Relaxed structures: Ge3N4

Biaxial strain was applied to Ge3N4 in the (0001) plane. Positive strain is tensile. The atoms and the rest of the lattice relaxed, so that the only stress is the imposed one.

Ge3N4 (P63/m), -1% biaxial strain in the (0001) plane, relaxed in PBE:
{"group": "P6_3/m", "cell": {"a": 8.048, "c": 3.128}, "sites": [["Ge", "6h", 0.1689, 0.4057, 0.75], ["N", "2d", "1/3", "2/3", 0.75], ["N", "6h", 0.0268, 0.3299, 0.25]]}

Ge3N4 (P63/m), +2% biaxial strain in the (0001) plane, other dimensions held, relaxed in PBE:
{"group": "P6_3/m", "cell": {"a": 8.292, "c": 3.114}, "sites": [["Ge", "6h", 0.1744, 0.4068, 0.75], ["N", "2d", "1/3", "2/3", 0.75], ["N", "6h", 0.0296, 0.3314, 0.25]]}
